Relaxed structures: Hf3ZrO8

In Hf3ZrO8, a fraction x of the Hf atoms was replaced by Ti. Every composition used one cell of 12 atoms with 3 of these sites, and the atoms and the lattice relaxed.

Hf3ZrO8 (P-42m), relaxed in PBEsol+U (VASP):
{"group": "P-42m", "cell": {"a": 5.034, "c": 5.139}, "sites": [["Hf", "1d", 0.5, 0.5, 0], ["Hf", "2f", 0, 0.5, 0.5], ["O", "4n", 0.2479, 0.2479, 0.2984], ["O", "4n", 0.2529, 0.2529, 0.7962], ["Zr", "1a", 0, 0, 0]]}

Hf2TiZrO8 (P-42m), relaxed in PBEsol+U (VASP):
{"group": "P-42m", "cell": {"a": 5.027, "c": 5.039}, "sites": [["Hf", "2f", 0, 0.5, 0.5], ["O", "4n", 0.2116, 0.2116, 0.2919], ["O", "4n", 0.2841, 0.2841, 0.7835], ["Ti", "1d", 0.5, 0.5, 0], ["Zr", "1a", 0, 0, 0]]}

Ti3ZrO8 (P-42m), unstable to distortion according to a learned potential, relaxed in r2SCAN (VASP):
{"group": "P-42m", "cell": {"a": 4.862, "c": 5.174}, "sites": [["O", "4n", 0.2304, 0.2304, 0.3329], ["O", "4n", 0.2683, 0.2683, 0.8183], ["Ti", "1d", 0.5, 0.5, 0], ["Ti", "2f", 0, 0.5, 0.5], ["Zr", "1a", 0, 0, 0]]}

Ti3ZrO8 (P-42m), unstable to distortion according to a learned potential, relaxed in PBEsol+U (VASP):
{"group": "P-42m", "cell": {"a": 4.879, "c": 5.093}, "sites": [["O", "4n", 0.2294, 0.2294, 0.3222], ["O", "4n", 0.2679, 0.2679, 0.8086], ["Ti", "1d", 0.5, 0.5, 0], ["Ti", "2f", 0, 0.5, 0.5], ["Zr", "1a", 0, 0, 0]]}
